Relaxed structures: Ga4Te2SeS

The amount of Sn in Ga4Te2SeS was varied, by putting it in place of one Ga atom (site 4 of 4) in cells of 32 and 8 atoms. In each cell the atoms and the lattice relaxed.

Sn substituting for Ga (site 4 of 4) in Ga4Te2SeS (P3m1), 6.25% Sn, relaxed in PBE+D3(BJ) (VASP):
{"group": "P3m1", "cell": {"a": 7.824, "c": 16.177}, "sites": [["Ga", "1a", 0, 0, 0.1538], ["Ga", "1c", "2/3", "1/3", 0.6792], ["Ga", "1c", "2/3", "1/3", 0.8312], ["Ga", "3d", 0.1663, 0.3325, 0.6793], ["Ga", "3d", 0.1663, 0.3326, 0.8315], ["Ga", "3d", 0.5011, 0.0021, 0.3248], ["Ga", "3d", 0.5011, 0.0021, 0.1731], ["S", "1a", 0, 0, 0.8895], ["S", "3d", 0.5003, 0.0006, 0.8885], ["Se", "1a", 0, 0, 0.6098], ["Se", "3d", 0, 0.5, 0.6105], ["Sn", "1a", 0, 0, 0.3188], ["Te", "1c", "2/3", "1/3", 0.0874], ["Te", "1c", "2/3", "1/3", 0.4113], ["Te", "3d", 0.1719, 0.3437, 0.4142], ["Te", "3d", 0.1724, 0.3448, 0.0844]]}

Sn substituting for Ga (site 4 of 4) in Ga4Te2SeS (P3m1), 25% Sn, relaxed in PBE+D3(BJ) (VASP):
8
Lattice="3.8593 0.0186 -0.0887 -1.9135 3.3141 0.0021 -0.3772 -0.2076 16.5125" pbc="T T T"
Te 1.713 1.569 1.321
Ga -0.201 2.673 2.836
Sn 0.859 1.08 5.093
Te 2.878 0.034 6.908
Se -0.794 2.327 10.094
Ga 1.163 1.246 11.208
Ga 1.216 1.274 13.662
S -0.69 2.383 14.655
